Relaxed structures: Al4PAs3

In Al4PAs3, one P atom in 4 was replaced by Si, Ge or Sn. All runs used one cell of 32 atoms, in which the atoms and the lattice relaxed.

Al4PAs3 (P-4m2), relaxed in r2SCAN+D3(BJ)-ATM:
{"group": "P-4m2", "cell": {"a": 3.967, "c": 11.203}, "sites": [["Al", "2g", 0, 0.5, 0.1272], ["Al", "2g", 0, 0.5, 0.6187], ["As", "1a", 0, 0, 0], ["As", "2f", 0.5, 0.5, 0.2543], ["P", "1d", 0, 0, 0.5]]}

Si substituting for P in Al4PAs3 (P-4m2), 1 in 4, spin-polarized, relaxed in r2SCAN:
{"group": "I-4m2", "cell": {"a": 7.95, "c": 22.756}, "sites": [["Al", "8i", 0, 0.2469, 0.312], ["Al", "8i", 0, 0.2497, 0.559], ["Al", "8i", 0, 0.2519, 0.8143], ["Al", "8i", 0, 0.2526, 0.0617], ["As", "2c", 0, 0.5, 0.25], ["As", "2d", 0, 0.5, 0.75], ["As", "4e", 0, 0, 0.2476], ["As", "16j", 0.2472, 0.2473, 0.6238], ["P", "2b", 0, 0, 0.5], ["P", "4f", 0, 0.5, 0.0001], ["Si", "2a", 0, 0, 0]]}

Si substituting for P in Al4PAs3 (P-4m2), 1 in 4, spin-polarized, relaxed in PBEsol:
{"group": "I-4m2", "cell": {"a": 7.947, "c": 22.702}, "sites": [["Al", "8i", 0, 0.2466, 0.3119], ["Al", "8i", 0, 0.2499, 0.5588], ["Al", "8i", 0, 0.2522, 0.8146], ["Al", "8i", 0, 0.2525, 0.0612], ["As", "2c", 0, 0.5, 0.25], ["As", "2d", 0, 0.5, 0.75], ["As", "4e", 0, 0, 0.2473], ["As", "16j", 0.247, 0.2473, 0.3764], ["P", "2b", 0, 0, 0.5], ["P", "4f", 0, 0.5, 0.0003], ["Si", "2a", 0, 0, 0]]}

Si substituting for P in Al4PAs3 (P-4m2), 1 in 4, spin-polarized, relaxed in r2SCAN+D3(BJ)-ATM:
{"group": "I-4m2", "cell": {"a": 7.921, "c": 22.682}, "sites": [["Al", "8i", 0, 0.2469, 0.3119], ["Al", "8i", 0, 0.2497, 0.5589], ["Al", "8i", 0, 0.252, 0.8144], ["Al", "8i", 0, 0.2526, 0.0617], ["As", "2c", 0, 0.5, 0.25], ["As", "2d", 0, 0.5, 0.75], ["As", "4e", 0, 0, 0.2476], ["As", "16j", 0.2472, 0.2472, 0.6238], ["P", "2b", 0, 0, 0.5], ["P", "4f", 0, 0.5, 0.0002], ["Si", "2a", 0, 0, 0]]}

Ge substituting for P in Al4PAs3 (P-4m2), 1 in 4, spin-polarized, relaxed in r2SCAN:
{"group": "I-4m2", "cell": {"a": 7.953, "c": 22.77}, "sites": [["Al", "8i", 0, 0.2466, 0.3118], ["Al", "8i", 0, 0.2495, 0.559], ["Al", "8i", 0, 0.252, 0.8143], ["Al", "8i", 0, 0.2542, 0.0623], ["As", "2c", 0, 0.5, 0.25], ["As", "2d", 0, 0.5, 0.75], ["As", "4e", 0, 0, 0.2474], ["As", "16j", 0.2468, 0.247, 0.624], ["Ge", "2a", 0, 0, 0], ["P", "2b", 0, 0, 0.5], ["P", "4f", 0, 0.5, 0.0002]]}

Ge substituting for P in Al4PAs3 (P-4m2), 1 in 4, spin-polarized, relaxed in PBEsol:
{"group": "I-4m2", "cell": {"a": 7.943, "c": 22.759}, "sites": [["Al", "8i", 0, 0.2461, 0.3116], ["Al", "8i", 0, 0.2496, 0.5587], ["Al", "8i", 0, 0.2524, 0.8146], ["Al", "8i", 0, 0.2543, 0.0622], ["As", "2c", 0, 0.5, 0.25], ["As", "2d", 0, 0.5, 0.75], ["As", "4e", 0, 0, 0.247], ["As", "16j", 0.2466, 0.2466, 0.6238], ["Ge", "2a", 0, 0, 0], ["P", "2b", 0, 0, 0.5], ["P", "4f", 0, 0.5, 0.0002]]}

Ge substituting for P in Al4PAs3 (P-4m2), 1 in 4, spin-polarized, relaxed in r2SCAN+D3(BJ)-ATM:
{"group": "I-4m2", "cell": {"a": 7.924, "c": 22.692}, "sites": [["Al", "8i", 0, 0.2465, 0.3117], ["Al", "8i", 0, 0.2496, 0.559], ["Al", "8i", 0, 0.2521, 0.8144], ["Al", "8i", 0, 0.2542, 0.0623], ["As", "2c", 0, 0.5, 0.25], ["As", "2d", 0, 0.5, 0.75], ["As", "4e", 0, 0, 0.2474], ["As", "16j", 0.2467, 0.247, 0.624], ["Ge", "2a", 0, 0, 0], ["P", "2b", 0, 0, 0.5], ["P", "4f", 0, 0.5, 0.0002]]}

Sn substituting for P in Al4PAs3 (P-4m2), 1 in 4, relaxed in r2SCAN:
{"group": "I-4m2", "cell": {"a": 7.99, "c": 22.872}, "sites": [["Al", "8i", 0, 0.2435, 0.31], ["Al", "8i", 0, 0.2482, 0.559], ["Al", "8i", 0, 0.2533, 0.8147], ["Al", "8i", 0, 0.2672, 0.0666], ["As", "2c", 0, 0.5, 0.25], ["As", "2d", 0, 0.5, 0.75], ["As", "4e", 0, 0, 0.2453], ["As", "16j", 0.2434, 0.2445, 0.6252], ["P", "2b", 0, 0, 0.5], ["P", "4f", 0, 0.5, 0], ["Sn", "2a", 0, 0, 0]]}

Sn substituting for P in Al4PAs3 (P-4m2), 1 in 4, relaxed in PBEsol:
{"group": "I-4m2", "cell": {"a": 7.981, "c": 22.85}, "sites": [["Al", "8i", 0, 0.2429, 0.3098], ["Al", "8i", 0, 0.2483, 0.5587], ["Al", "8i", 0, 0.2538, 0.8151], ["Al", "8i", 0, 0.2675, 0.0665], ["As", "2c", 0, 0.5, 0.25], ["As", "2d", 0, 0.5, 0.75], ["As", "4e", 0, 0, 0.2447], ["As", "16j", 0.243, 0.244, 0.625], ["P", "2b", 0, 0, 0.5], ["P", "4f", 0, 0.5, 0.5], ["Sn", "2a", 0, 0, 0]]}

Sn substituting for P in Al4PAs3 (P-4m2), 1 in 4, relaxed in r2SCAN+D3(BJ)-ATM:
{"group": "I-4m2", "cell": {"a": 7.961, "c": 22.795}, "sites": [["Al", "8i", 0, 0.2434, 0.31], ["Al", "8i", 0, 0.2482, 0.5589], ["Al", "8i", 0, 0.2535, 0.8148], ["Al", "8i", 0, 0.2672, 0.0666], ["As", "2c", 0, 0.5, 0.25], ["As", "2d", 0, 0.5, 0.75], ["As", "4e", 0, 0, 0.2451], ["As", "16j", 0.2433, 0.2444, 0.6252], ["P", "2b", 0, 0, 0.5], ["P", "4f", 0, 0.5, 0.5], ["Sn", "2a", 0, 0, 0]]}
